Monoclinic TiPtSe4 from first principles

TiPtSe4 was derived from ZrSnSe4 (P2/m; itself made from SnS2 by substitution) by replacing Zr by Ti, then replacing Sn by Pt.

Structure relaxed by rVV10 in our DFT code.

Computing times, on virtual CPUs of a shared Intel Xeon (Granite Rapids) server
Method | k-points | One run
rVV10 (our DFT code) | 6×10×5 | 2.2 min on 1 CPU
r2SCAN+rVV10 (VASP) | 6×10×5 | not given
One run is the wall time to compute the 6-atom cell from scratch, at fixed geometry with those k-points, plus any analysis of its bands, orbitals and charges, which differs between methods.

A machine-learned potential finds that this structure, once disturbed, distorts and gains at least 38 meV per atom. The geometry comes from the rVV10 functional, which tends to make lattice constants too large, by up to about 3%.

Property | rVV10
Formation energy (eV/atom) | −0.642
Volume per atom (Å³) | 22.60
Bulk modulus (GPa) | 41
Shear modulus (GPa) | 19
Highest TO phonon at Γ (cm⁻¹) | 239

It has no band gap in rVV10.

At 0 K, rVV10 finds it unstable, with imaginary vibration at the zone centre (down to 153i cm⁻¹).

The crystal is monoclinic (P2/m). Its primitive cell in POSCAR format:
TiPtSe4
1.0
5.8497 0 0.0628
0 3.7157 0
0.0622 0 6.2378
Se Ti Pt
4 1 1
Direct
0.7484 0 0.6646
0.2611 0.5 0.8326
0.7389 0.5 0.1674
0.2516 0 0.3354
0 0 0
0 0.5 0.5

Ti has 6 Se at 2.58 to 2.61 Å; Pt has 6 Se at 2.57 to 2.60 Å.